Relaxed structures: Pb2CdSTe2

In Pb2CdSTe2, every Cd atom was replaced by Sn or Hg. Each began in the structure of Pb2CdSTe2, and the atoms and the lattice relaxed within its symmetry.

Pb2HgSTe2 (P-3m1), unstable to distortion according to a learned potential, relaxed in PBEsol (VASP):
{"group": "P-3m1", "cell": {"a": 4.347, "c": 10.492}, "sites": [["Hg", "1a", 0, 0, 0], ["Pb", "2d", "1/3", "2/3", 0.3489], ["S", "1b", 0, 0, 0.5], ["Te", "2d", "1/3", "2/3", 0.84]]}
